MgMn3OTe3 (C2)

MgMn3OTe3 was built from MgZn3STe3 (Amm2; itself made from ZnTe by substitution) by replacing Zn by Mn, then replacing S by O.

PBEsol: plane-wave DFT (our DFT code), gave the structure
r2SCAN: meta-GGA DFT (our DFT code), relaxed for itself

Computing times, on virtual CPUs of a shared AMD EPYC server
Method | k-points | One run
PBEsol (our DFT code) | 4×4×3 | 92 s on 2 CPUs
r2SCAN (our DFT code) | 4×4×3 | 80 s on 2 CPUs
HSE06 (VASP) | 2×2×2 | not given
PBEsol+DMFT (w2dynamics) | 10×6×6 | not given
One run is the wall time to compute the 16-atom cell from scratch, at fixed geometry with those k-points, plus any analysis of its bands, orbitals and charges, which differs between methods. Semilocal runs correct the energies, forces and stresses of HSE06 (VASP) for a coarse k-mesh, and a single run's time leaves them out. DMFT's k-points and times are for primitive cells, which can have fewer atoms, and one run covers its bands and all the iterations of its loop.

A machine-learned potential finds that this structure, once disturbed, distorts and gains at least 48 meV per atom. Spin-orbit coupling is left out of the properties listed below, though the crystal holds Te. The formation energy's elemental references include antiferromagnetic fcc Mn. Bulk MgMn3OTe3 was computed with one antiparallel order, which can lower its symmetry. At its relaxed geometry under PBEsol, the parallel order ends about 365 meV per magnetic atom higher, and no other order was tried.

The crystal is monoclinic (C2). Its 16-atom cell in fractional coordinates:
a, b, c = 7.101, 7.101, 7.743 Å; α, β, γ = 87.55°, 92.45°, 68.99°
Mg 0.2595 0.2595 0
Mg 0.2595 0.2595 0.5
O 0.6335 0.6335 0.25
O 0.6335 0.6335 0.75
Mn 0.6885 0.6885 0
Mn 0.3394 0.7099 0.2811
Mn 0.7099 0.3394 0.2189
Mn 0.6885 0.6885 0.5
Mn 0.3394 0.7099 0.7811
Mn 0.7099 0.3394 0.7189
Te 0.1098 0.657 0.0243
Te 0.657 0.1098 0.9757
Te 0.1024 0.1024 0.25
Te 0.1098 0.657 0.5243
Te 0.657 0.1098 0.4757
Te 0.1024 0.1024 0.75

Method | Band gap (eV) | Formation energy (eV/atom) | Volume per atom (Å³) | Harmonic-mean electron mass (m_e)
PBEsol | 0.11 | −0.372 | 22.72 | n/a
r2SCAN | 0.35 | −0.851 | 25.50 | 0.440

The hybrid HISS in our DFT code has no result, as its electronic state failed the program's own checks. Dynamical mean-field theory (PBEsol+DMFT in w2dynamics; U = 6.8 eV and J = 0.76 eV on Mn d; a static U of 8 eV on O p and 2 eV on Te p) describes the paramagnet at 600 K. Such results depend on U and J, and a gap is typically 0.6 eV off. The paramagnet is an insulator, whose gap is set by a wide band with few states. It has a gap of about 0.5 eV and unscreened d moments of up to 4.8 μB.

At 0 K, PBEsol finds it unstable against strain.